Relaxed structures: Mg2Zn3Te5

In Mg2Zn3Te5, one Zn atom in 9 (site 3 of 3) was replaced by Ag, In or Bi. All runs used one cell of 30 atoms, in which the atoms and the lattice relaxed.

Mg2Zn3Te5 (Cm), relaxed in PBEsol:
{"group": "Cm", "cell": {"a": 7.573, "b": 4.372, "c": 18.278, "beta": 97.94}, "sites": [["Mg", "2a", 0.0313, 0.5, 0.5922], ["Mg", "2a", 0.2677, 0, 0.8048], ["Te", "2a", 0.0822, 0, 0.2464], ["Te", "2a", 0.185, 0.5, 0.0544], ["Te", "2a", 0.2177, 0, 0.6514], ["Te", "2a", 0.4538, 0.5, 0.8632], ["Te", "2a", 0.479, 0, 0.4379], ["Zn", "2a", 0.0029, 0, 0.0083], ["Zn", "2a", 0.1302, 0, 0.3913], ["Zn", "2a", 0.2335, 0.5, 0.2001]]}

Ag substituting for Zn (site 3 of 3) in Mg2Zn3Te5 (Cm), 1 in 9, spin-polarized, relaxed in PBEsol:
30
Lattice="-6.5688 -3.7914 -0.003 -6.5698 3.7931 -0.006 2.1775 -1.2572 -18.1206" pbc="T T T"
Te -6.57 -1.26 -15.663
Te -2.193 -1.265 -15.66
Te -4.375 2.526 -15.554
Mg -8.755 0.005 -14.576
Mg -4.381 -0.005 -14.572
Mg -0.005 0.003 -14.587
Te -8.763 0.014 -11.786
Te -4.393 -0.003 -11.783
Te -0.021 0.012 -11.796
Mg -4.396 -2.531 -10.735
Mg -6.575 1.281 -10.738
Mg -2.205 1.273 -10.736
Te -4.39 -2.53 -7.935
Te -6.573 1.275 -7.938
Te -2.186 1.262 -7.935
Zn -8.764 0.003 -7.122
Zn -4.383 0.004 -7.119
Zn -0.004 0.002 -7.062
Te -8.765 0.004 -4.498
Te -4.385 0.004 -4.495
Te -0.006 0.004 -4.437
Zn -2.215 -1.271 -3.63
Zn -6.576 -1.237 -3.633
Zn -4.369 2.522 -3.632
Te -2.248 -1.293 -1.012
Te -6.574 -1.198 -1.015
Te -4.326 2.497 -1.012
Zn -8.762 0.005 -0.171
Zn -4.384 0.001 -0.168
Ag -0.003 0.002 -0.153

In substituting for Zn (site 3 of 3) in Mg2Zn3Te5 (Cm), 1 in 9, relaxed in PBEsol:
30
Lattice="-6.6433 -3.8343 0.0001 -6.6443 3.8361 0.0001 2.215 -1.2788 -18.0925" pbc="T T T"
Te -6.637 -1.277 -15.568
Te -2.212 -1.284 -15.568
Te -4.418 2.551 -15.488
Mg -8.834 0.008 -14.506
Mg -4.423 -0.024 -14.506
Mg -0.01 0.006 -14.528
Te -0.011 0.007 -11.754
Te -8.863 0.009 -11.729
Te -4.438 0.001 -11.729
Mg -4.445 -2.559 -10.699
Mg -6.65 1.294 -10.699
Mg -2.217 1.28 -10.701
Te -4.44 -2.565 -7.907
Te -6.642 1.293 -7.907
Te -2.2 1.27 -7.907
Zn -8.857 0 -7.129
Zn -4.427 0 -7.129
Zn 0.002 -0.001 -7.044
Te -8.858 0.001 -4.504
Te -4.429 0 -4.504
Te 0 0 -4.394
Zn -2.248 -1.297 -3.716
Zn -6.644 -1.239 -3.716
Zn -4.396 2.538 -3.714
Te -2.425 -1.397 -1.051
Te -6.646 -1.035 -1.051
Te -4.219 2.436 -1.049
In 0.001 -0.001 -0.295
Zn -8.858 0.003 -0.093
Zn -4.431 -0.001 -0.093

Bi substituting for Zn (site 3 of 3) in Mg2Zn3Te5 (Cm), 1 in 9, spin-polarized, relaxed in PBEsol:
30
Lattice="-6.6828 -3.8079 -0.0014 -6.7265 3.8835 -0.0027 2.2365 -1.2913 -18.049" pbc="T T T"
Te -2.276 -1.253 -15.511
Te -6.736 -1.21 -15.513
Te -4.505 2.601 -15.376
Mg -0.058 0.034 -14.5
Mg -4.496 -0.006 -14.441
Mg -8.926 0.089 -14.442
Te -4.486 0.03 -11.671
Te -0.019 0.011 -11.729
Te -8.951 0.062 -11.673
Mg -4.475 -2.549 -10.665
Mg -6.712 1.342 -10.667
Mg -2.232 1.289 -10.664
Te -4.459 -2.562 -7.878
Te -6.693 1.334 -7.879
Te -2.204 1.273 -7.874
Zn -8.93 0.048 -7.167
Zn -4.463 0.019 -7.165
Zn 0.007 -0.004 -7.013
Te -4.475 0.017 -4.528
Te -8.935 0.059 -4.53
Te -0.004 0.002 -4.33
Zn -4.446 2.567 -3.77
Zn -2.295 -1.293 -3.716
Zn -6.71 -1.174 -3.718
Te -2.558 -1.396 -1.066
Te -6.753 -0.895 -1.067
Te -4.079 2.355 -1.127
Bi -6.553 3.783 -0.35
Zn -4.526 -0.004 -0.074
Zn -8.943 0.113 -0.075
